PtFeNi2 (R3m)

This crystal was derived from PtPdNi2 (R3m; itself made from Ni by substitution) by replacing Pd by Fe.

VASP relaxed the cell in PBE, with PBE PAW potentials (Fe, Ni, Pt), a 450 eV cutoff, Gaussian smearing of 0.1 eV. A copy was also relaxed with the machine-learned potential PET-OMat-S.

Computing times, on virtual CPUs of a shared server
Method | k-points | One run
PBE (VASP) | 15×15×15 | 2.9 min on 4 CPUs
PET-OMat-S | n/a | under 1 s on 1 CPU
One run is the wall time to compute the 4-atom cell from scratch, at fixed geometry with those k-points, plus any analysis of its bands, orbitals and charges, which differs between methods.

The density of states is a broadened average over interpolated bands, and can be 20% or more from the value at the Fermi level itself. The Fermi velocity is from interpolated bands, which at times puts it 10 to 20% too low. Bulk PtFeNi2 was computed with parallel spins. At its relaxed geometry under PBE, the lower of two antiparallel starts ends within 15 meV per magnetic atom, so the true order is left open.

The crystal is trigonal (R3m). Its primitive cell in POSCAR format:
PtFeNi2
1.0
1.3199 2.2862 0
-1.3199 2.2862 0
0 -1.5241 8.3801
Ni Fe Pt
2 1 1
Direct
0.5001 0.5001 0.5003
0.7546 0.7546 0.2639
0.2454 0.2454 0.7362
0.9999 0.9999 0.9997

At 0 K, PET-OMat-S finds no imaginary vibration in a supercell of 64 atoms.

Property | PBE | PET-OMat-S
Formation energy (eV/atom) | −0.009 | −0.014
Spin moment per atom (μB) | 1.07 | n/a
Volume per atom (Å³) | 12.64 | 12.55
Bulk modulus (GPa) | n/a | 195
Density of states at E_F (states/eV per atom) | 1.21 | n/a
Mean Fermi velocity (10⁵ m/s) | 2.8 | n/a

It has no band gap in PBE, and the states at the Fermi level are mainly Ni d.